Relaxed structures: Au8Al

In Au8Al, every Au atom was replaced by Cu, Pd or Ag. Each began in the structure of Au8Al, and the atoms and the lattice relaxed within its symmetry.

Au8Al (C2/m), relaxed in PBEsol (GPAW):
{"group": "C2/m", "cell": {"a": 9.505, "b": 8.643, "c": 4.129, "beta": 115.45}, "sites": [["Al", "2a", 0, 0, 0], ["Au", "4g", 0, 0.3288, 0], ["Au", "4i", 0.1715, 0.5, 0.6721], ["Au", "8j", 0.1629, 0.1627, 0.6628]]}

Au8Al (C2/m), relaxed in TM (VASP):
{"group": "C2/m", "cell": {"a": 9.479, "b": 8.613, "c": 4.112, "beta": 115.43}, "sites": [["Al", "2a", 0, 0, 0], ["Au", "4g", 0, 0.329, 0], ["Au", "4i", 0.1712, 0.5, 0.6717], ["Au", "8j", 0.163, 0.1628, 0.6629]]}

Pd8Al (I4/mmm), relaxed in PBEsol (GPAW):
{"group": "I4/mmm", "cell": {"a": 8.194, "c": 3.869}, "sites": [["Al", "2a", 0, 0, 0], ["Pd", "8h", 0.164, 0.164, 0.5], ["Pd", "8i", 0, 0.3303, 0]]}

Pd8Al (C2/m), held on the lattice of Au8Al, relaxed in PBEsol (GPAW):
{"group": "C2/m", "cell": {"a": 9.506, "b": 8.644, "c": 4.129, "beta": 115.45}, "sites": [["Al", "2a", 0, 0, 0], ["Pd", "4g", 0, 0.3284, 0], ["Pd", "4i", 0.1722, 0.5, 0.6722], ["Pd", "8j", 0.1635, 0.1632, 0.6638]]}
